Relaxed structures: Cd2HgTe3

Films of Cd2HgTe3 with (010) faces were cut to different thicknesses. Each has the bulk's composition, and bare surfaces. Indices refer to the conventional cell of the ordered crystal (Cc). On the cubic axes of the simpler crystal in which Cd and Hg aren't told apart, (010) is of the type {110}. The in-plane lattice was held at the bulk's, and all atoms relaxed.

Cd2HgTe3 (Cc), relaxed in r2SCAN+D3(BJ):
{"group": "Cc", "cell": {"a": 7.987, "b": 13.832, "c": 7.993, "beta": 109.51}, "sites": [["Cd", "4a", 0.001, 0.25, 0.5005], ["Cd", "4a", 0.4998, 0.0832, 0.5003], ["Hg", "4a", 0.0004, 0.0834, 0], ["Te", "4a", 0.3748, 0.4164, 0.1246], ["Te", "4a", 0.3755, 0.2495, 0.6261], ["Te", "4a", 0.3765, 0.0835, 0.1259]]}

The (010) surface of Cd2HgTe3 (Cc), 6.9 Å film, relaxed in HSE06:
12
Lattice="8.0428 -0.0023 0 -2.6808 7.5788 0 0 0 17.6005" pbc="T T F"
Te 0.021 2.845 6.312
Te 2.69 6.616 6.312
Hg 7.802 0.172 6.974
Cd 2.49 3.928 6.983
Te 4.205 2.717 8.821
Cd -1.112 3.633 8.8
Te -1.157 6.507 8.78
Cd 1.569 7.422 8.8
Cd 7.852 0.137 10.617
Hg 2.44 3.963 10.626
Te 0.009 2.828 11.289
Te 2.702 6.634 11.289

The (010) surface of Cd2HgTe3 (Cc), 6.9 Å film, relaxed in PBEsol:
12
Lattice="7.9604 -0.004 0 -2.655 7.4995 0 0 0 17.6005" pbc="T T F"
Te 0.012 2.824 6.322
Te 2.65 6.552 6.322
Hg 7.721 0.17 7.029
Cd 2.445 3.899 7.042
Te 4.181 2.673 8.811
Cd -1.082 3.581 8.8
Te -1.126 6.425 8.789
Cd 1.571 7.329 8.801
Cd 7.753 0.147 10.558
Hg 2.413 3.922 10.571
Te -0.003 2.804 11.278
Te 2.664 6.571 11.278

The (010) surface of Cd2HgTe3 (Cc), 6.9 Å film, relaxed in r2SCAN:
12
Lattice="8.0431 -0.0026 0 -2.6812 7.5737 0 0 0 17.6005" pbc="T T F"
Te 0.02 2.848 6.305
Te 2.685 6.612 6.305
Hg 7.795 0.176 7.006
Cd 2.477 3.933 7.012
Te 4.218 2.706 8.81
Cd -1.098 3.621 8.8
Te -1.144 6.495 8.79
Cd 1.583 7.406 8.8
Cd 7.839 0.145 10.588
Hg 2.432 3.965 10.594
Te 0.004 2.826 11.295
Te 2.701 6.634 11.295

The (010) surface of Cd2HgTe3 (Cc), 13.8 Å film, relaxed in HSE06:
24
Lattice="8.0428 -0.0023 0 -2.6808 7.5788 0 0 0 24.4949" pbc="T T F"
Te -0.009 2.863 6.24
Te 2.662 6.641 6.24
Hg 7.729 0.223 7.038
Cd 2.399 3.994 7.054
Cd -1.25 3.735 8.611
Cd 1.431 7.515 8.615
Te -1.253 6.576 8.835
Te 4.122 2.776 8.857
Te 0.072 2.797 11.008
Te 2.744 6.59 11.017
Hg 2.752 3.749 11.207
Cd -2.611 7.524 11.17
Hg -1.269 3.75 13.288
Cd 1.411 7.523 13.325
Te 4.093 2.795 13.487
Te -1.278 6.591 13.478
Te 0.1 2.777 15.638
Te 2.769 6.575 15.66
Cd 2.772 3.734 15.884
Cd -2.59 7.516 15.88
Cd 6.42 3.992 17.441
Hg 3.708 0.224 17.457
Te 4.012 2.862 18.255
Te -1.359 6.642 18.255

The (010) surface of Cd2HgTe3 (Cc), 13.8 Å film, relaxed in PBEsol:
24
Lattice="7.9604 -0.004 0 -2.655 7.4995 0 0 0 24.4949" pbc="T T F"
Te -0.011 2.839 6.282
Te 2.627 6.57 6.287
Hg 7.645 0.224 7.125
Cd 2.359 3.961 7.148
Cd -1.23 3.691 8.637
Cd 1.423 7.43 8.645
Te 4.09 2.738 8.903
Te -1.23 6.499 8.892
Te 0.066 2.764 11.007
Te 2.714 6.525 11.022
Hg 2.719 3.709 11.221
Cd -2.588 7.448 11.189
Hg -1.261 3.711 13.274
Cd 1.392 7.446 13.306
Te 4.046 2.762 13.488
Te -1.266 6.527 13.473
Te 0.109 2.74 15.592
Te 2.75 6.497 15.603
Cd -2.557 7.432 15.849
Cd 2.75 3.689 15.858
Cd 6.339 3.959 17.347
Hg 3.665 0.226 17.37
Te 3.97 2.837 18.213
Te -1.353 6.572 18.208

The (010) surface of Cd2HgTe3 (Cc), 13.8 Å film, relaxed in r2SCAN:
24
Lattice="8.0431 -0.0026 0 -2.6812 7.5737 0 0 0 24.4949" pbc="T T F"
Te -0.007 2.865 6.229
Te 2.658 6.633 6.233
Hg 7.717 0.231 7.071
Cd 2.384 4 7.092
Cd -1.249 3.73 8.597
Cd 1.436 7.508 8.606
Te 4.127 2.77 8.866
Te -1.245 6.567 8.85
Te 0.073 2.788 10.989
Te 2.747 6.59 11.009
Hg 2.753 3.746 11.228
Cd -2.609 7.515 11.179
Hg -1.269 3.748 13.267
Cd 1.413 7.514 13.316
Te 4.095 2.787 13.505
Te -1.275 6.591 13.486
Te 0.106 2.771 15.629
Te 2.777 6.565 15.645
Cd 2.773 3.729 15.898
Cd -2.586 7.51 15.889
Hg 3.696 0.232 17.424
Cd 6.405 3.999 17.403
Te 4.015 2.864 18.266
Te -1.363 6.634 18.262

The (010) surface of Cd2HgTe3 (Cc), 20.7 Å film, relaxed in HSE06:
36
Lattice="8.0428 -0.0023 0 -2.6808 7.5788 0 0 0 31.3894" pbc="T T F"
Te -0.043 2.887 6.216
Te 2.63 6.664 6.215
Hg 7.703 0.243 6.992
Cd 2.373 4.012 7.006
Cd -1.264 3.748 8.604
Cd 1.414 7.526 8.605
Te 4.101 2.791 8.8
Te -1.275 6.592 8.782
Te 0.038 2.819 11.009
Te 2.717 6.61 11.012
Hg 2.72 3.767 11.123
Cd -2.637 7.547 11.099
Hg -1.277 3.752 13.342
Te 4.081 2.802 13.396
Te -1.285 6.597 13.391
Cd 1.397 7.535 13.353
Te 0.045 2.816 15.694
Cd 2.721 3.765 15.695
Te 2.726 6.605 15.696
Cd -2.641 7.556 15.694
Te 4.077 2.807 17.998
Cd -1.284 3.747 18.037
Te -1.281 6.593 17.994
Hg 1.404 7.54 18.047
Cd 2.725 3.756 20.29
Hg -2.641 7.557 20.267
Te 0.036 2.822 20.377
Te 2.719 6.607 20.38
Te 4.087 2.802 22.608
Te -1.261 6.581 22.589
Cd -1.267 3.737 22.784
Cd 1.417 7.536 22.785
Cd 7.735 0.222 24.384
Hg 2.341 4.033 24.397
Te -0.051 2.876 25.175
Te 2.638 6.676 25.174

The (010) surface of Cd2HgTe3 (Cc), 20.7 Å film, relaxed in PBEsol:
36
Lattice="7.9604 -0.004 0 -2.655 7.4995 0 0 0 31.3894" pbc="T T F"
Te -0.046 2.864 6.295
Te 2.593 6.594 6.298
Hg 7.619 0.243 7.112
Cd 2.334 3.979 7.133
Cd -1.241 3.702 8.672
Cd 1.408 7.438 8.677
Te 4.072 2.751 8.875
Te -1.251 6.515 8.87
Te 0.033 2.787 11.051
Te 2.688 6.544 11.059
Cd -2.613 7.47 11.148
Hg 2.691 3.724 11.164
Te 4.033 2.769 13.426
Hg -1.269 3.713 13.368
Te -1.273 6.534 13.415
Cd 1.381 7.456 13.375
Te 0.045 2.787 15.699
Cd 2.691 3.728 15.698
Te 2.698 6.535 15.691
Cd -2.617 7.48 15.691
Te 4.035 2.782 17.974
Cd -1.272 3.708 18.015
Te -1.274 6.521 17.963
Hg 1.384 7.461 18.021
Cd 2.694 3.718 20.242
Hg -2.617 7.476 20.225
Te 0.035 2.797 20.331
Te 2.685 6.535 20.339
Te 4.057 2.763 22.52
Te -1.236 6.503 22.514
Cd -1.244 3.69 22.713
Cd 1.412 7.45 22.718
Cd 7.642 0.227 24.256
Hg 2.311 3.994 24.277
Te -0.06 2.846 25.092
Te 2.607 6.612 25.094

The (010) surface of Cd2HgTe3 (Cc), 20.7 Å film, relaxed in r2SCAN:
36
Lattice="8.0431 -0.0026 0 -2.6812 7.5737 0 0 0 31.3894" pbc="T T F"
Te -0.043 2.892 6.206
Te 2.623 6.659 6.209
Hg 7.689 0.252 7.023
Cd 2.358 4.02 7.04
Cd -1.26 3.743 8.596
Cd 1.419 7.517 8.602
Te 4.108 2.785 8.801
Te -1.268 6.584 8.793
Te 0.037 2.812 10.998
Te 2.718 6.61 11.01
Hg 2.722 3.762 11.129
Cd -2.636 7.539 11.102
Hg -1.273 3.747 13.337
Cd 1.399 7.526 13.35
Te 4.081 2.795 13.405
Te -1.283 6.597 13.392
Te 0.047 2.813 15.699
Cd 2.72 3.763 15.698
Te 2.728 6.599 15.691
Cd -2.642 7.551 15.692
Te 4.079 2.809 17.997
Cd -1.282 3.741 18.039
Te -1.281 6.583 17.985
Hg 1.408 7.532 18.052
Cd 2.726 3.751 20.287
Hg -2.64 7.55 20.261
Te 0.037 2.825 20.38
Te 2.718 6.598 20.391
Te 4.094 2.796 22.596
Te -1.254 6.573 22.588
Cd -1.262 3.732 22.788
Cd 1.421 7.528 22.793
Cd 7.72 0.231 24.349
Hg 2.327 4.04 24.366
Te -0.058 2.874 25.181
Te 2.638 6.677 25.183

The (010) surface of Cd2HgTe3 (Cc), 20.7 Å film, relaxed in r2SCAN+D3(BJ):
36
Lattice="7.9914 -0.0029 0 -2.6643 7.5305 0 0 0 31.3894" pbc="T T F"
Te -0.05 2.878 6.234
Te 2.601 6.626 6.237
Hg 7.645 0.247 7.07
Cd 2.342 3.997 7.083
Cd -1.249 3.718 8.627
Cd 1.415 7.472 8.632
Te 4.081 2.769 8.844
Te -1.258 6.544 8.839
Te 0.035 2.797 11.021
Te 2.699 6.573 11.033
Cd -2.621 7.497 11.134
Hg 2.705 3.741 11.16
Hg -1.264 3.725 13.347
Te 4.056 2.778 13.421
Te -1.275 6.559 13.409
Cd 1.39 7.483 13.361
Te 0.045 2.799 15.698
Cd 2.701 3.744 15.697
Te 2.709 6.563 15.691
Cd -2.626 7.511 15.692
Te 4.053 2.792 17.981
Cd -1.273 3.719 18.028
Te -1.272 6.545 17.968
Hg 1.4 7.489 18.042
Hg -2.623 7.507 20.229
Cd 2.707 3.73 20.256
Te 0.035 2.809 20.357
Te 2.699 6.56 20.368
Te -1.247 6.535 22.546
Te 4.07 2.777 22.551
Cd -1.248 3.709 22.757
Cd 1.415 7.481 22.763
Cd 7.67 0.231 24.306
Hg 2.318 4.014 24.319
Te -0.062 2.862 25.153
Te 2.614 6.641 25.155
